Relaxed structures: Mn2Pd7Sn3

One point defect at a time was put into Mn2Pd7Sn3: Pd vacancy (next to 8 Pd and 6 Sn); Mn-on-Sn antisite (8-fold site). The perfect cell has 24 atoms. Its lattice was held, and the atoms relaxed.

Mn2Pd7Sn3 (I4/mmm), spin-polarized, relaxed in r2SCAN:
{"group": "I4/mmm", "cell": {"a": 4.427, "c": 19.874}, "sites": [["Mn", "4e", 0, 0, 0.3323], ["Pd", "2a", 0, 0, 0], ["Pd", "4d", 0, 0.5, 0.25], ["Pd", "8g", 0, 0.5, 0.0867], ["Sn", "2b", 0, 0, 0.5], ["Sn", "4e", 0, 0, 0.1655]]}

Mn2Pd7Sn3 (started in I4/mmm), spin-polarized, relaxed in PBEsol (doubtful: it relaxed to a cell whose proportions differ from the given one's by over 8%):
{"group": "Fmmm", "cell": {"a": 6.256, "b": 6.264, "c": 19.317}, "sites": [["Mn", "8i", 0, 0, 0.3324], ["Pd", "4a", 0, 0, 0], ["Pd", "8f", 0.25, 0.25, 0.25], ["Pd", "16j", 0.25, 0.25, 0.0872], ["Sn", "4b", 0, 0, 0.5], ["Sn", "8i", 0, 0, 0.166]]}

Mn2Pd7Sn3 (I4/mmm), spin-polarized, relaxed in r2SCAN+rVV10:
{"group": "I4/mmm", "cell": {"a": 4.406, "c": 19.801}, "sites": [["Mn", "4e", 0, 0, 0.3324], ["Pd", "2a", 0, 0, 0], ["Pd", "4d", 0, 0.5, 0.25], ["Pd", "8g", 0, 0.5, 0.0866], ["Sn", "2b", 0, 0, 0.5], ["Sn", "4e", 0, 0, 0.1656]]}

A neutral Pd vacancy (next to 8 Pd and 6 Sn) in Mn2Pd7Sn3 (I4/mmm), 24-atom cell, spin-polarized, relaxed in r2SCAN:
{"group": "Cmmm", "cell": {"a": 6.261, "b": 19.874, "c": 6.261}, "sites": [["Mn", "4i", 0, 0.3333, 0], ["Mn", "4j", 0, 0.1667, 0.5], ["Pd", "2c", 0, 0.5, 0.5], ["Pd", "8m", 0.25, 0.25, 0.2501], ["Pd", "16r", 0.2484, 0.0842, 0.2484], ["Sn", "2b", 0, 0.5, 0], ["Sn", "2d", 0, 0, 0.5], ["Sn", "4i", 0, 0.1646, 0], ["Sn", "4j", 0, 0.3355, 0.5]]}

A neutral Pd vacancy (next to 8 Pd and 6 Sn) in Mn2Pd7Sn3 (I4/mmm), 24-atom cell, spin-polarized, relaxed in PBEsol (doubtful: it relaxed to a cell whose proportions differ from the given one's by over 8%):
{"group": "Cmmm", "cell": {"a": 6.264, "b": 19.317, "c": 6.256}, "sites": [["Mn", "4i", 0, 0.3333, 0], ["Mn", "4j", 0, 0.1664, 0.5], ["Pd", "2c", 0, 0.5, 0.5], ["Pd", "8m", 0.25, 0.25, 0.2522], ["Pd", "16r", 0.247, 0.0845, 0.2469], ["Sn", "2b", 0, 0.5, 0], ["Sn", "2d", 0, 0, 0.5], ["Sn", "4i", 0, 0.1658, 0], ["Sn", "4j", 0, 0.3363, 0.5]]}

A neutral Pd vacancy (next to 8 Pd and 6 Sn) in Mn2Pd7Sn3 (I4/mmm), 24-atom cell, spin-polarized, relaxed in r2SCAN+rVV10:
{"group": "Cmmm", "cell": {"a": 6.231, "b": 19.801, "c": 6.231}, "sites": [["Mn", "4i", 0, 0.3333, 0], ["Mn", "4j", 0, 0.1666, 0.5], ["Pd", "2c", 0, 0.5, 0.5], ["Pd", "8m", 0.25, 0.25, 0.2509], ["Pd", "16r", 0.2477, 0.0839, 0.2476], ["Sn", "2b", 0, 0.5, 0], ["Sn", "2d", 0, 0, 0.5], ["Sn", "4i", 0, 0.165, 0], ["Sn", "4j", 0, 0.336, 0.5]]}

A neutral Mn-on-Sn antisite (8-fold site) in Mn2Pd7Sn3 (I4/mmm), 24-atom cell, spin-polarized, relaxed in r2SCAN:
24
Lattice="-4.4269 -4.4269 0 -4.4271 4.4271 0 -2.2136 2.2136 -9.9369" pbc="T T T"
Sn -4.427 0 -9.901
Pd -2.214 2.214 -9.88
Sn -4.427 4.427 -9.932
Pd -6.65 -0.003 -8.184
Pd -8.857 2.204 -8.184
Pd -4.424 2.223 -8.184
Pd -6.631 4.43 -8.184
Mn -2.214 2.214 -6.675
Mn -4.427 0 -6.616
Sn -6.641 2.214 -6.624
Mn -4.427 4.427 -6.591
Pd -4.476 -2.199 -5
Pd -6.626 -0.049 -5
Pd -2.228 0.049 -5
Pd -4.378 2.199 -5
Mn -6.641 2.214 -3.364
Sn -4.427 0 -3.271
Mn -2.214 2.214 -3.337
Sn -4.427 4.427 -3.334
Pd -4.415 -2.24 -1.723
Pd -6.667 0.012 -1.723
Pd -2.187 -0.012 -1.723
Pd -4.439 2.24 -1.723
Pd -4.427 0 -0.027

A neutral Mn-on-Sn antisite (8-fold site) in Mn2Pd7Sn3 (I4/mmm), 24-atom cell, spin-polarized, relaxed in PBEsol (doubtful: it relaxed to a cell whose proportions differ from the given one's by over 8%):
24
Lattice="-4.4238 -4.4238 0 -4.4292 4.4292 0 -2.2146 2.2146 -9.6584" pbc="T T T"
Sn -4.429 4.429 -9.657
Sn -4.427 0.003 -9.614
Pd -2.215 2.215 -9.584
Pd -6.655 0 -7.936
Pd -8.858 2.203 -7.936
Pd -4.424 2.231 -7.936
Pd -6.627 4.435 -7.936
Mn -2.215 2.215 -6.511
Mn -4.427 0.003 -6.438
Sn -6.641 2.217 -6.413
Mn -4.429 4.429 -6.4
Pd -4.504 -2.187 -4.873
Pd -6.616 -0.075 -4.873
Pd -2.237 0.08 -4.873
Pd -4.349 2.193 -4.873
Mn -6.641 2.217 -3.287
Sn -4.429 4.429 -3.271
Sn -4.427 0.003 -3.176
Mn -2.215 2.215 -3.229
Pd -4.404 -2.249 -1.68
Pd -6.678 0.025 -1.68
Pd -2.175 -0.02 -1.68
Pd -4.449 2.254 -1.68
Pd -4.427 0.003 -0.025

A neutral Mn-on-Sn antisite (8-fold site) in Mn2Pd7Sn3 (I4/mmm), 24-atom cell, spin-polarized, relaxed in r2SCAN+rVV10:
24
Lattice="-4.4058 -4.4058 0 -4.4058 4.4058 0 -2.2029 2.2029 -9.9003" pbc="T T T"
Sn -4.406 0 -9.865
Sn -4.406 4.406 -9.896
Pd -2.203 2.203 -9.848
Pd -6.618 -0.005 -8.155
Pd -8.817 2.194 -8.155
Pd -4.401 2.212 -8.155
Pd -6.6 4.411 -8.155
Mn -4.406 0 -6.593
Sn -6.609 2.203 -6.599
Mn -2.203 2.203 -6.648
Mn -4.406 4.406 -6.568
Pd -4.454 -2.189 -4.982
Pd -6.595 -0.049 -4.982
Pd -2.216 0.049 -4.982
Pd -4.357 2.189 -4.982
Mn -6.609 2.203 -3.352
Sn -4.406 0 -3.264
Mn -2.203 2.203 -3.323
Sn -4.406 4.406 -3.321
Pd -4.394 -2.227 -1.715
Pd -6.633 0.012 -1.715
Pd -2.179 -0.012 -1.715
Pd -4.418 2.227 -1.715
Pd -4.406 0 -0.022
